Relaxed structures: ZnGa2S4

A uniaxial stress strained ZnGa2S4 along [100]. Positive strain is tensile. The atoms and the rest of the lattice relaxed, so that the only stress is the imposed one.

ZnGa2S4 (I-4), -1% uniaxial strain along [100], relaxed in r2SCAN (VASP):
{"group": "C2", "cell": {"a": 7.479, "b": 10.424, "c": 5.254, "beta": 134.62}, "sites": [["Ga", "2a", 0, 0.9999, 0], ["Ga", "2b", 0, 0.2505, 0.5], ["S", "4c", 0.2406, 0.3804, 0.4884], ["S", "4c", 0.2493, 0.6197, 0.0098], ["Zn", "2b", 0, 0.7494, 0.5]]}

ZnGa2S4 (I-4), -1% uniaxial strain along [100], relaxed in PBEsol (VASP):
{"group": "C2", "cell": {"a": 7.405, "b": 10.358, "c": 5.202, "beta": 134.62}, "sites": [["Ga", "2a", 0, 0.9999, 0], ["Ga", "2b", 0, 0.2506, 0.5], ["S", "4c", 0.2366, 0.3822, 0.4786], ["S", "4c", 0.2438, 0.6179, 0.0086], ["Zn", "2b", 0, 0.7493, 0.5]]}

ZnGa2S4 (I-4), -0.5% uniaxial strain along [100], relaxed in r2SCAN (VASP):
{"group": "C2", "cell": {"a": 7.492, "b": 10.406, "c": 5.28, "beta": 134.81}, "sites": [["Ga", "2a", 0, 0.9999, 0], ["Ga", "2b", 0, 0.2503, 0.5], ["S", "4c", 0.2406, 0.3803, 0.489], ["S", "4c", 0.2492, 0.6197, 0.0092], ["Zn", "2b", 0, 0.7497, 0.5]]}

ZnGa2S4 (I-4), -0.5% uniaxial strain along [100], relaxed in PBEsol (VASP):
{"group": "C2", "cell": {"a": 7.418, "b": 10.341, "c": 5.229, "beta": 134.81}, "sites": [["Ga", "2a", 0, 0.9999, 0], ["Ga", "2b", 0, 0.2503, 0.5], ["S", "4c", 0.2365, 0.3822, 0.4793], ["S", "4c", 0.2437, 0.6179, 0.0078], ["Zn", "2b", 0, 0.7497, 0.5]]}

ZnGa2S4 (I-4), +0.5% uniaxial strain along [100], relaxed in r2SCAN (VASP):
{"group": "C2", "cell": {"a": 7.518, "b": 10.372, "c": 5.299, "beta": 134.81}, "sites": [["Ga", "2a", 0, 0, 0], ["Ga", "2b", 0, 0.7497, 0.5], ["S", "4c", 0.2411, 0.6197, 0.4902], ["S", "4c", 0.2499, 0.3802, 0.0094], ["Zn", "2b", 0, 0.2503, 0.5]]}

ZnGa2S4 (I-4), +0.5% uniaxial strain along [100], relaxed in PBEsol (VASP):
{"group": "C2", "cell": {"a": 7.444, "b": 10.306, "c": 5.247, "beta": 134.81}, "sites": [["Ga", "2a", 0, 0.0001, 0], ["Ga", "2b", 0, 0.7497, 0.5], ["S", "4c", 0.2371, 0.6179, 0.4805], ["S", "4c", 0.2444, 0.3821, 0.008], ["Zn", "2b", 0, 0.2504, 0.5]]}

ZnGa2S4 (I-4), +1% uniaxial strain along [100], relaxed in r2SCAN (VASP):
{"group": "C2", "cell": {"a": 7.531, "b": 10.355, "c": 5.291, "beta": 134.62}, "sites": [["Ga", "2a", 0, 0.0001, 0], ["Ga", "2b", 0, 0.7494, 0.5], ["S", "4c", 0.2416, 0.6198, 0.4907], ["S", "4c", 0.2494, 0.8801, 0.9898], ["Zn", "2b", 0, 0.2507, 0.5]]}

ZnGa2S4 (I-4), +1% uniaxial strain along [100], relaxed in PBEsol (VASP):
{"group": "C2", "cell": {"a": 7.457, "b": 10.29, "c": 5.239, "beta": 134.62}, "sites": [["Ga", "2a", 0, 0.0001, 0], ["Ga", "2b", 0, 0.7494, 0.5], ["S", "4c", 0.2377, 0.6179, 0.4811], ["S", "4c", 0.2452, 0.382, 0.0088], ["Zn", "2b", 0, 0.2507, 0.5]]}

ZnGa2S4 (I-4), +1% uniaxial strain along [100], other dimensions held, relaxed in r2SCAN (VASP):
{"group": "C2", "cell": {"a": 7.543, "b": 10.397, "c": 5.307, "beta": 134.71}, "sites": [["Ga", "2a", 0, 0.9999, 0], ["Ga", "2b", 0, 0.2504, 0.5], ["S", "4c", 0.2421, 0.3799, 0.9921], ["S", "4c", 0.2488, 0.1202, 0.5075], ["Zn", "2b", 0, 0.7495, 0.5]]}

ZnGa2S4 (I-4), +1% uniaxial strain along [100], other dimensions held, relaxed in PBEsol (VASP):
{"group": "C2", "cell": {"a": 7.469, "b": 10.323, "c": 5.255, "beta": 134.71}, "sites": [["Ga", "2a", 0, 0.9999, 0], ["Ga", "2b", 0, 0.2505, 0.5], ["S", "4c", 0.2382, 0.3817, 0.9938], ["S", "4c", 0.2457, 0.6183, 0.4828], ["Zn", "2b", 0, 0.7495, 0.5]]}
